Trigonal Mg2HgZn5S8 from first principles

The starting structure is that of ZnS (P6_3mc), with 1/8 of the Zn replaced by Hg and 1/4 of the Zn replaced by Mg in one ordered arrangement.

Method
We optimised the atoms and lattice with plane-wave HSE06 in our DFT code, keeping the symmetry. For comparison we relaxed it with r2SCAN (our DFT code) and the machine-learned potential PET-OMat-S+D3(BJ).

Computing times, on virtual CPUs of a shared Intel Xeon server
Method | k-points | One run
HSE06 (our DFT code) | 4×4×1 | 94 s on 2 CPUs
r2SCAN (our DFT code) | 8×8×1 | 84 s on 1 CPU
r2SCAN+rVV10 (our DFT code) | 8×8×1 | 66 s on 1 CPU
HISS (our DFT code) | 4×4×1 | 1.9 min on 2 CPUs
G0W0@PBEsol (VASP) | 4×4×1 | not given
evGW0@r2SCAN (VASP) | 3×3×1 | not given
PET-OMat-S+D3(BJ) | n/a | 1 s on 1 CPU
One run is the wall time to compute the 16-atom cell from scratch, at fixed geometry with those k-points, plus any analysis of its bands, orbitals and charges, which differs between methods. Semilocal runs correct the energies, forces and stresses of HSE06 (our DFT code) and HISS (our DFT code) for a coarse k-mesh, and a single run's time leaves them out.

Spin-orbit coupling is left out of the properties listed below, though the crystal holds Hg. The formation energy's elemental references include the S8 molecule. The HSE06 k-mesh is coarse, which can put its gap about 0.05 eV off.

Structure
The crystal is trigonal, P3m1 (No. 156), with a = 3.912 Å, c = 25.748 Å. Its sites are Mg 1a (0, 0, 0.7412), 1a (0, 0, 0.1310); S 1c (2/3, 1/3, 0.5875), 1b (1/3, 2/3, 0.9774), 1a (0, 0, 0.2262), 1b (1/3, 2/3, 0.3472), 1a (0, 0, 0.8363), 1a (0, 0, 0.4673), 1b (1/3, 2/3, 0.7078), 1c (2/3, 1/3, 0.0975); Zn 1c (2/3, 1/3, 0.0063), 1b (1/3, 2/3, 0.2560), 1a (0, 0, 0.3761), 1c (2/3, 1/3, 0.4964), 1b (1/3, 2/3, 0.6167); Hg 1b (1/3, 2/3, 0.8794).

Properties
Property | HSE06 | r2SCAN | PET-OMat-S+D3(BJ)
Band gap (eV) | 2.17 | 1.57 | n/a
Formation energy (eV/atom) | −1.015 | −1.046 | −0.927
Volume per atom (Å³) | 21.33 | 21.06 | 20.88
Bulk modulus (GPa) | n/a | n/a | 68

In HSE06 the gap is direct. The self-consistent evGW0@r2SCAN in the program VASP gives a band gap of 2.39 eV. LDA in the program GPAW disagrees on the band gap, giving 0.99 eV.

Stability
At 0 K, HSE06 finds no imaginary vibration at the zone centre.